Relaxed structures: CdSiS2

In CdSiS2, every S atom was replaced by O, Se or Te. Each began in the structure of CdSiS2, and the atoms and the lattice relaxed within its symmetry.

CdSiO2 (P-6m2), unstable to distortion according to a learned potential, relaxed in rev-vdW-DF2 (VASP):
{"group": "P-6m2", "cell": {"a": 3.275, "c": 11.148}, "sites": [["Cd", "2i", "2/3", "1/3", 0.1188], ["O", "2g", 0, 0, 0.2368], ["O", "2i", "2/3", "1/3", 0.3866], ["Si", "2g", 0, 0, 0.3869]]}

CdSiSe2 (P-6m2), held on the lattice of CdSiS2, relaxed in rev-vdW-DF2 (VASP):
{"group": "P-6m2", "cell": {"a": 4.109, "c": 12.279}, "sites": [["Cd", "2i", "2/3", "1/3", 0.1058], ["Se", "2g", 0, 0, 0.1999], ["Se", "2i", "2/3", "1/3", 0.3719], ["Si", "2g", 0, 0, 0.3997]]}
